Relaxed structures: BiFeO2S

A uniaxial stress strained BiFeO2S along [110]. Positive strain is tensile. Indices refer to the conventional cell of the ordered crystal (P4mm). The atoms and the rest of the lattice relaxed, so that the only stress is the imposed one.

BiFeO2S (P4mm), +1.5% uniaxial strain along [110], spin-polarized, relaxed in PBE:
{"group": "Cmm2", "cell": {"a": 5.386, "b": 5.475, "c": 5.637}, "sites": [["Bi", "2a", 0, 0, 0.0327], ["Fe", "2b", 0, 0.5, 0.3888], ["O", "4c", 0.25, 0.25, 0.28], ["S", "2b", 0, 0.5, 0.7899]]}

BiFeO2S (P4mm), +3% uniaxial strain along [110], spin-polarized, relaxed in PBE:
{"group": "Cmm2", "cell": {"a": 5.379, "b": 5.556, "c": 5.605}, "sites": [["Bi", "2a", 0, 0, 0.0337], ["Fe", "2b", 0, 0.5, 0.3875], ["O", "4c", 0.25, 0.25, 0.2799], ["S", "2b", 0, 0.5, 0.7905]]}

BiFeO2S (P4mm), +4.5% uniaxial strain along [110], spin-polarized, relaxed in PBE:
{"group": "Cmm2", "cell": {"a": 5.372, "b": 5.637, "c": 5.575}, "sites": [["Bi", "2a", 0, 0, 0.0349], ["Fe", "2b", 0, 0.5, 0.3862], ["O", "4c", 0.25, 0.25, 0.2798], ["S", "2b", 0, 0.5, 0.7909]]}

BiFeO2S (P4mm), +4.5% uniaxial strain along [110], other dimensions held, spin-polarized, relaxed in PBE:
{"group": "Cmm2", "cell": {"a": 5.394, "b": 5.637, "c": 5.672}, "sites": [["Bi", "2a", 0, 0, 0.0387], ["Fe", "2b", 0, 0.5, 0.3883], ["O", "4c", 0.25, 0.25, 0.2787], ["S", "2b", 0, 0.5, 0.7872]]}
